Computed properties of NbVRu3Ge2 (R3m)

NbVRu3Ge2 was built from V2Ru3Ge2 (R3m) by making a 1 + 1 superlattice of V and Nb (0001) planes (on the ordered crystal's own axes).

The geometry is from r2SCAN (VASP, 500 eV cutoff) under symmetry constraints. Single-point runs followed with the hybrid HSE06 (VASP). Values from PBEsol (VASP) and the machine-learned potential PET-OMat-S follow a separate relaxation.

Computing times, on virtual CPUs of a shared Intel Xeon server
Method | k-points | One run
r2SCAN (VASP) | 11×11×11 | not given
r2SCAN (GPAW) | 11×11×11 | 14 min on 8 CPUs
PBEsol (VASP) | 11×11×11 | not given
TM (VASP) | 11×11×11 | not given
HSE06 (VASP) | 6×6×6 | not given
PET-OMat-S | n/a | under 1 s on 1 CPU
One run is the wall time to compute the 7-atom cell from scratch, at fixed geometry with those k-points, plus any analysis of its bands, orbitals and charges, which differs between methods.

The density of states is a broadened average over interpolated bands, and can be 20% or more from the value at the Fermi level itself.

data_NbVRu3Ge2
_symmetry_space_group_name_H-M 'R3m'
_symmetry_Int_Tables_number 160
_cell_length_a 4.214
_cell_length_b 4.214
_cell_length_c 20.647
_cell_angle_alpha 90
_cell_angle_beta 90
_cell_angle_gamma 120
loop_
_atom_site_label
_atom_site_fract_x
_atom_site_fract_y
_atom_site_fract_z
Nb1 0 0 0.0003
V1 0 0 0.5107
Ge1 0 0 0.7492
Ge2 0 0 0.2586
Ru1 0 0 0.8768
Ru2 0 0 0.3838
Ru3 0 0 0.1315

Band gap (eV): r2SCAN gives 0.05, HSE06 gives 0.69, PBEsol gives 0.00
Formation energy (eV/atom): r2SCAN gives −0.469, PBEsol gives −0.402, PET-OMat-S gives −0.359
Volume per atom (Å³): r2SCAN gives 15.12, PBEsol gives 14.87, PET-OMat-S gives 15.42
Bulk modulus (GPa): PET-OMat-S gives 208
Density of states within 0.4 eV of E_F (states/eV per atom): PBEsol gives 0.28

At 0 K, PET-OMat-S finds no imaginary vibration in a supercell of 28 atoms.